Relaxed structures: InGa3TeSe3

In InGa3TeSe3, one Se atom in 12 (site 2 of 3) was replaced by Cl, Sb or I. All runs used one cell of 32 atoms, in which the atoms and the lattice relaxed.

Cl substituting for Se (site 2 of 3) in InGa3TeSe3 (P3m1), 1 in 12, spin-polarized, relaxed in r2SCAN+D3(BJ):
{"group": "P3m1", "cell": {"a": 7.845, "c": 16.548}, "sites": [["Cl", "1a", 0, 0, 0.383], ["Ga", "1a", 0, 0, 0.6838], ["Ga", "1a", 0, 0, 0.8304], ["Ga", "1b", "1/3", "2/3", 0.3326], ["Ga", "3d", 0.3628, 0.1814, 0.328], ["Ga", "3d", 0.5003, 0.0006, 0.8297], ["Ga", "3d", 0.5006, 0.0011, 0.683], ["In", "1b", "1/3", "2/3", 0.1736], ["In", "3d", 0.3419, 0.171, 0.1708], ["Se", "1a", 0, 0, 0.0978], ["Se", "1b", "1/3", "2/3", 0.8944], ["Se", "3d", 0.0044, 0.5022, 0.0906], ["Se", "3d", 0.3337, 0.1669, 0.8953], ["Se", "3d", 0.5011, 0.0022, 0.3995], ["Te", "1b", "1/3", "2/3", 0.6041], ["Te", "3d", 0.3323, 0.1662, 0.6032]]}

Cl substituting for Se (site 2 of 3) in InGa3TeSe3 (P3m1), 1 in 12, spin-polarized, relaxed in rVV10:
{"group": "P3m1", "cell": {"a": 8.034, "c": 16.466}, "sites": [["Cl", "1a", 0, 0, 0.3858], ["Ga", "1a", 0, 0, 0.6821], ["Ga", "1a", 0, 0, 0.8325], ["Ga", "1b", "1/3", "2/3", 0.3346], ["Ga", "3d", 0.3587, 0.1793, 0.3303], ["Ga", "3d", 0.5, 0.0001, 0.8319], ["Ga", "3d", 0.5002, 0.0004, 0.6811], ["In", "1b", "1/3", "2/3", 0.1724], ["In", "3d", 0.3345, 0.1673, 0.1672], ["Se", "1a", 0, 0, 0.0881], ["Se", "1b", "1/3", "2/3", 0.8994], ["Se", "3d", 0.0018, 0.5009, 0.4045], ["Se", "3d", 0.0043, 0.5021, 0.0879], ["Se", "3d", 0.3332, 0.1666, 0.8993], ["Te", "1b", "1/3", "2/3", 0.5996], ["Te", "3d", 0.3319, 0.1659, 0.5996]]}

Sb substituting for Se (site 2 of 3) in InGa3TeSe3 (P3m1), 1 in 12, spin-polarized, relaxed in r2SCAN+D3(BJ):
{"group": "P3m1", "cell": {"a": 7.879, "c": 16.352}, "sites": [["Ga", "1a", 0, 0, 0.6821], ["Ga", "1a", 0, 0, 0.8306], ["Ga", "1b", "1/3", "2/3", 0.3288], ["Ga", "3d", 0.0004, 0.5002, 0.6818], ["Ga", "3d", 0.3296, 0.1648, 0.332], ["Ga", "3d", 0.5002, 0.0004, 0.8307], ["In", "1b", "1/3", "2/3", 0.1689], ["In", "3d", 0.335, 0.1675, 0.1716], ["Sb", "1a", 0, 0, 0.4112], ["Se", "1a", 0, 0, 0.0922], ["Se", "1b", "1/3", "2/3", 0.8954], ["Se", "3d", 0.3334, 0.1667, 0.8958], ["Se", "3d", 0.5004, 0.0008, 0.09], ["Se", "3d", 0.5007, 0.0013, 0.3923], ["Te", "1b", "1/3", "2/3", 0.6017], ["Te", "3d", 0.3332, 0.1666, 0.6023]]}

Sb substituting for Se (site 2 of 3) in InGa3TeSe3 (P3m1), 1 in 12, spin-polarized, relaxed in rVV10:
{"group": "P3m1", "cell": {"a": 8.055, "c": 16.437}, "sites": [["Ga", "1a", 0, 0, 0.6816], ["Ga", "1a", 0, 0, 0.8323], ["Ga", "1b", "1/3", "2/3", 0.3288], ["Ga", "3d", 0.001, 0.5005, 0.6812], ["Ga", "3d", 0.3276, 0.1638, 0.3326], ["Ga", "3d", 0.5001, 0.0002, 0.8323], ["In", "1b", "1/3", "2/3", 0.1664], ["In", "3d", 0.3351, 0.1676, 0.1698], ["Sb", "1a", 0, 0, 0.4144], ["Se", "1a", 0, 0, 0.0894], ["Se", "1b", "1/3", "2/3", 0.8986], ["Se", "3d", 0.3335, 0.1667, 0.8989], ["Se", "3d", 0.5005, 0.001, 0.0869], ["Se", "3d", 0.5007, 0.0013, 0.3941], ["Te", "1b", "1/3", "2/3", 0.5994], ["Te", "3d", 0.3335, 0.1667, 0.6006]]}

I substituting for Se (site 2 of 3) in InGa3TeSe3 (P3m1), 1 in 12, relaxed in r2SCAN+D3(BJ):
{"group": "P3m1", "cell": {"a": 7.886, "c": 16.58}, "sites": [["Ga", "1a", 0, 0, 0.6847], ["Ga", "1a", 0, 0, 0.8312], ["Ga", "1b", "1/3", "2/3", 0.3295], ["Ga", "3d", 0.0007, 0.5004, 0.8313], ["Ga", "3d", 0.0012, 0.5006, 0.6846], ["Ga", "3d", 0.3692, 0.1846, 0.3253], ["I", "1a", 0, 0, 0.4008], ["In", "1b", "1/3", "2/3", 0.1712], ["In", "3d", 0.3379, 0.169, 0.1675], ["Se", "1a", 0, 0, 0.0929], ["Se", "1b", "1/3", "2/3", 0.8962], ["Se", "3d", 0.0023, 0.5011, 0.3972], ["Se", "3d", 0.0042, 0.5021, 0.0893], ["Se", "3d", 0.3329, 0.1664, 0.8955], ["Te", "1b", "1/3", "2/3", 0.6042], ["Te", "3d", 0.3336, 0.1668, 0.6057]]}

I substituting for Se (site 2 of 3) in InGa3TeSe3 (P3m1), 1 in 12, relaxed in rVV10:
{"group": "P3m1", "cell": {"a": 8.071, "c": 16.571}, "sites": [["Ga", "1a", 0, 0, 0.6833], ["Ga", "1a", 0, 0, 0.833], ["Ga", "1b", "1/3", "2/3", 0.3318], ["Ga", "3d", 0.0007, 0.5004, 0.8332], ["Ga", "3d", 0.0012, 0.5006, 0.6833], ["Ga", "3d", 0.3676, 0.1838, 0.3262], ["I", "1a", 0, 0, 0.4043], ["In", "1b", "1/3", "2/3", 0.1699], ["In", "3d", 0.3371, 0.1686, 0.1645], ["Se", "1a", 0, 0, 0.0884], ["Se", "1b", "1/3", "2/3", 0.8999], ["Se", "3d", 0.0004, 0.5002, 0.401], ["Se", "3d", 0.0049, 0.5025, 0.0858], ["Se", "3d", 0.3331, 0.1665, 0.8992], ["Te", "1b", "1/3", "2/3", 0.6013], ["Te", "3d", 0.3338, 0.1669, 0.6028]]}
